Relaxed structures: Al7As5Sb2

In Al7As5Sb2, one Sb atom in 4 was replaced by P or Se. All runs used one cell of 28 atoms, in which the atoms and the lattice relaxed.

P substituting for Sb in Al7As5Sb2 (I-4m2), 1 in 4, relaxed in r2SCAN:
28
Lattice="4.0814 -4.0813 0 -4.0815 -4.0813 0 -2.0407 -2.0406 -20.1747" pbc="T T T"
As -2.041 -8.163 -18.824
As -2.041 -4.081 -18.833
Al -2.045 -6.117 -17.432
Al -2.037 -2.046 -17.432
As -4.081 -6.122 -16.03
As 0 -6.122 -16.037
Al -0.02 -8.161 -14.631
Al 0.02 -4.083 -14.631
Sb -2.041 -8.163 -12.962
Sb -2.041 -4.081 -13.034
Al -2.041 -6.081 -11.365
Al -2.04 -2.081 -11.365
As 0 -6.122 -9.962
As 0 -2.041 -9.961
Al -0.133 -8.162 -8.559
Al 0.133 -4.081 -8.559
Sb -2.041 -4.081 -7.103
P 2.041 -4.081 -7.099
Al -2.041 -6.252 -5.642
Al 2.041 -5.991 -5.642
As 0 -6.122 -4.241
As 0 -2.041 -4.242
Al -4.048 -4.082 -2.843
Al -0.034 -4.081 -2.843
As 2.041 -4.081 -1.475
As -2.041 -4.081 -1.419
Al 2.039 -6.109 -0.051
Al 2.043 -2.054 -0.051

P substituting for Sb in Al7As5Sb2 (I-4m2), 1 in 4, relaxed in PBEsol:
28
Lattice="4.0768 -4.0765 0 -4.0768 -4.0765 0 -2.0384 -2.0383 -20.1397" pbc="T T T"
As -2.038 -8.153 -18.789
As -2.038 -4.077 -18.802
Al -2.044 -6.107 -17.401
Al -2.033 -2.046 -17.401
As -4.077 -6.115 -15.999
As 0 -6.115 -16.009
Al -0.026 -8.15 -14.604
Al 0.026 -4.079 -14.604
Sb -2.038 -4.077 -13.018
Sb -2.038 -8.153 -12.929
Al -2.039 -6.068 -11.344
Al -2.038 -2.086 -11.344
As 0 -6.115 -9.944
As 0 -2.038 -9.942
Al -0.136 -8.153 -8.543
Al 0.136 -4.077 -8.543
Sb -2.038 -4.077 -7.092
P 2.038 -4.077 -7.087
Al -2.038 -6.248 -5.635
Al 2.038 -5.982 -5.635
As 0 -6.115 -4.236
As 0 -2.038 -4.238
Al -4.039 -4.078 -2.841
Al -0.037 -4.076 -2.841
As 2.038 -4.077 -1.48
As -2.038 -4.077 -1.413
Al 2.035 -6.098 -0.051
Al 2.042 -2.055 -0.051

Se substituting for Sb in Al7As5Sb2 (I-4m2), 1 in 4, relaxed in r2SCAN:
28
Lattice="4.0843 -4.086 0 -4.084 -4.0858 0 -2.042 -2.0429 -20.3289" pbc="T T T"
As -2.042 -8.172 -18.959
As -2.042 -4.086 -18.961
Al -2.042 -6.127 -17.565
Al -2.041 -2.045 -17.565
As -4.084 -6.129 -16.168
As 0 -6.129 -16.169
Al -0.008 -8.171 -14.779
Al 0.009 -4.087 -14.779
Sb -2.042 -4.086 -13.151
Sb -2.042 -8.172 -13.124
Al -2.041 -6.111 -11.511
Al -2.042 -2.06 -11.511
As 0 -6.129 -10.101
As 0 -2.043 -10.101
Al -0.046 -8.172 -8.759
Al 0.046 -4.086 -8.759
Sb -2.042 -4.086 -7.159
Se 2.042 -4.086 -7.146
Al -2.042 -6.167 -5.556
Al 2.042 -6.091 -5.556
As 0 -6.129 -4.211
As 0 -2.043 -4.211
Al -4.067 -4.087 -2.801
Al -0.017 -4.085 -2.801
As -2.042 -4.086 -1.407
As 2.042 -4.086 -1.432
Al 2.042 -6.122 -0.018
Al 2.042 -2.05 -0.018

Se substituting for Sb in Al7As5Sb2 (I-4m2), 1 in 4, relaxed in PBEsol:
28
Lattice="4.0789 -4.0817 0 -4.0781 -4.0809 0 -2.039 -2.0405 -20.2896" pbc="T T T"
As -2.038 -8.162 -18.919
As -2.039 -4.081 -18.926
Al -2.04 -6.118 -17.53
Al -2.038 -2.044 -17.53
As -4.078 -6.122 -16.135
As 0.001 -6.122 -16.137
Al -0.014 -8.162 -14.749
Al 0.015 -4.082 -14.749
Sb -2.038 -8.162 -13.087
Sb -2.039 -4.081 -13.134
Al -2.038 -6.096 -11.489
Al -2.039 -2.066 -11.489
As 0.001 -6.122 -10.081
As 0 -2.041 -10.082
Al -0.049 -8.164 -8.736
Al 0.05 -4.08 -8.736
Sb -2.039 -4.081 -7.146
Se 2.04 -4.082 -7.134
Al -2.039 -6.163 -5.552
Al 2.04 -6.081 -5.552
As 0.001 -6.122 -4.203
As 0 -2.041 -4.203
Al -4.057 -4.081 -2.795
Al -0.021 -4.082 -2.795
As -2.039 -4.081 -1.399
As 2.04 -4.082 -1.435
Al 2.037 -6.112 -0.02
Al 2.042 -2.051 -0.02
